Computed properties of CsRbAgSb (P21/m)

The starting structure is a calculated one from the Open Quantum Materials Database.

Our DFT code relaxed the cell in r2SCAN, with our DFT code's soft PAW datasets, plane waves to 500 eV, Gaussian smearing of 0.02 eV. That geometry also served for the hybrid HSE06 (our DFT code). A copy was also relaxed with PBEsol (our DFT code) and the machine-learned potential SevenNet-0+D3(BJ).

Computing times, on virtual CPUs of a shared AMD EPYC server
Method | k-points | One run
r2SCAN (our DFT code) | 4×4×4 | 69 s on 1 CPU
PBEsol (our DFT code) | 4×4×4 | 53 s on 1 CPU
r2SCAN+rVV10 (our DFT code) | 4×4×4 | 48 s on 1 CPU
SCAN+rVV10 (VASP) | 4×4×4 | not given
B3LYP (VASP) | 3×3×2 | not given
HSE06 (our DFT code) | 3×3×2 | 61 s on 1 CPU
SevenNet-0+D3(BJ) | n/a | under 1 s on 1 CPU
One run is the wall time to compute the 8-atom cell from scratch, at fixed geometry with those k-points, plus any analysis of its bands, orbitals and charges, which differs between methods.

Spin-orbit coupling is left out of the properties listed below, though the crystal holds Sb.

Monoclinic, P21/m (No. 11), with a = 6.711 Å, b = 6.650 Å, c = 7.518 Å, β = 106.7°
Rb 2e (0.194, 1/4, 0.493)
Ag 2a (0, 0, 0)
Sb 2e (0.226, 3/4, 0.264)
Cs 2e (0.545, 1/4, 0.171)

At 0 K, r2SCAN finds no imaginary vibration at the zone centre.

Property | Method and value
Band gap (eV) | r2SCAN gives 1.41, HSE06 gives 1.70, PBEsol gives 1.12
Formation energy (eV/atom) | r2SCAN gives −0.501, PBEsol gives −0.374, SevenNet-0+D3(BJ) gives −0.382
Volume per atom (Å³) | r2SCAN gives 40.16, PBEsol gives 38.25, SevenNet-0+D3(BJ) gives 38.41
Mean static permittivity | r2SCAN gives 10.6
Bulk modulus (GPa) | PBEsol gives 16, SevenNet-0+D3(BJ) gives 16
Harmonic-mean hole mass (m_e) | r2SCAN gives 1.92, PBEsol gives 1.61
Mean electronic permittivity | r2SCAN gives 6.08
Shear modulus (GPa) | PBEsol gives 7, SevenNet-0+D3(BJ) gives 7

In r2SCAN the gap is direct; the valence edge is mainly Sb p. The hybrid B3LYP in the program VASP disagrees on the band gap, giving 2.14 eV.